Relaxed structures: NbAu4

Films of NbAu4 were cut with (100), (110) or (101) faces. Each has the bulk's composition, and bare surfaces. Indices refer to the conventional cell of the ordered crystal (I4/m). On the cubic axes of the simpler crystal in which Nb and Au aren't told apart, (100) is of the type {310}, (110) is of the type {210} and (101) is of the type {531}. The in-plane lattice was held at the bulk's, and all atoms relaxed.

The (100) surface of NbAu4 (I4/m), 9.6 Å film, relaxed in r2SCAN:
15
Lattice="6.4076 0 0 0 4.2379 0 0 0 21.9836" pbc="T T F"
Au 0.356 2.119 6.684
Au 4.902 0 6.952
Nb 3.304 2.119 7.779
Au 1.478 0 8.081
Au 5.676 2.119 9.223
Au 3.854 0 9.698
Au 1.886 2.119 10.186
Nb 0 0 10.992
Au 4.522 2.119 11.798
Au 2.553 0 12.286
Au 0.731 2.119 12.761
Au 4.93 0 13.902
Nb 3.103 2.119 14.205
Au 1.505 0 15.032
Au 6.052 2.119 15.3

The (100) surface of NbAu4 (I4/m), 9.6 Å film, relaxed in PBEsol:
15
Lattice="6.3794 0 0 0 4.1655 0 0 0 21.9836" pbc="T T F"
Au 0.475 2.083 6.714
Au 4.956 0 7.056
Nb 3.257 2.083 7.786
Au 1.412 0 8.236
Au 5.655 2.083 9.2
Au 3.834 0 9.706
Au 1.881 2.083 10.228
Nb 0 0 10.992
Au 4.499 2.083 11.755
Au 2.545 0 12.277
Au 0.724 2.083 12.783
Au 4.968 0 13.748
Nb 3.123 2.083 14.197
Au 1.423 0 14.928
Au 5.905 2.083 15.27

The (110) surface of NbAu4 (I4/m), 13.5 Å film, relaxed in r2SCAN:
15
Lattice="5.0018 -0.0258 0 -1.7755 3.8481 0 0 0 25.6377" pbc="T T F"
Au 0.798 0.368 6.609
Au 1.606 3.075 7.378
Nb -0.839 1.947 8.175
Au 1.738 0.802 9.224
Au 2.488 3.481 10.091
Au -0.097 2.289 10.949
Au 2.494 1.151 11.995
Nb 0 0 12.819
Au 0.732 2.671 13.642
Au 3.323 1.533 14.688
Au 0.739 0.341 15.547
Au 1.489 3.02 16.414
Nb 4.065 1.876 17.463
Au 1.62 0.748 18.26
Au 2.428 3.454 19.029

The (110) surface of NbAu4 (I4/m), 13.5 Å film, relaxed in PBEsol:
15
Lattice="4.9685 -0.0013 0 -1.7451 3.7823 0 0 0 25.6377" pbc="T T F"
Au 0.786 0.363 6.641
Au 1.603 3.033 7.411
Nb -0.837 1.908 8.207
Au 1.717 0.792 9.24
Au 2.481 3.439 10.105
Au -0.083 2.256 10.972
Au 2.477 1.143 11.986
Nb 0 0 12.819
Au 0.746 2.638 13.652
Au 3.306 1.525 14.666
Au 0.742 0.342 15.533
Au 1.506 2.989 16.398
Nb 4.06 1.873 17.431
Au 1.62 0.748 18.227
Au 2.437 3.418 18.997

The (101) surface of NbAu4 (I4/m), 10.5 Å film, relaxed in r2SCAN:
15
Lattice="5.0018 -0.01 0 -0.8877 4.9224 0 0 0 22.7349" pbc="T T F"
Au 2.015 0.797 6.544
Au 3.617 4.464 7.02
Nb 1.114 3.384 7.926
Au 3.61 2.112 8.456
Au 1.088 0.829 9.26
Au 2.633 4.489 9.985
Au 0.131 3.167 10.623
Nb 2.63 1.977 11.367
Au 0.127 0.796 12.112
Au 1.739 4.387 12.75
Au 4.171 3.124 13.475
Au 1.649 1.841 14.279
Nb 4.146 0.569 14.809
Au 0.755 4.412 15.715
Au 3.245 3.156 16.19

The (101) surface of NbAu4 (I4/m), 10.5 Å film, relaxed in PBEsol:
15
Lattice="4.9685 -0.0005 0 -0.8726 4.8913 0 0 0 22.7349" pbc="T T F"
Au 1.964 0.826 6.632
Au 3.568 4.483 7.123
Nb 1.08 3.339 7.946
Au 3.558 2.113 8.513
Au 1.051 0.821 9.303
Au 2.602 4.466 9.994
Au 0.131 3.16 10.638
Nb 2.616 1.97 11.367
Au 0.132 0.78 12.097
Au 1.758 4.364 12.741
Au 4.181 3.119 13.432
Au 1.674 1.826 14.221
Nb 4.152 0.601 14.789
Au 0.791 4.347 15.611
Au 3.268 3.114 16.103
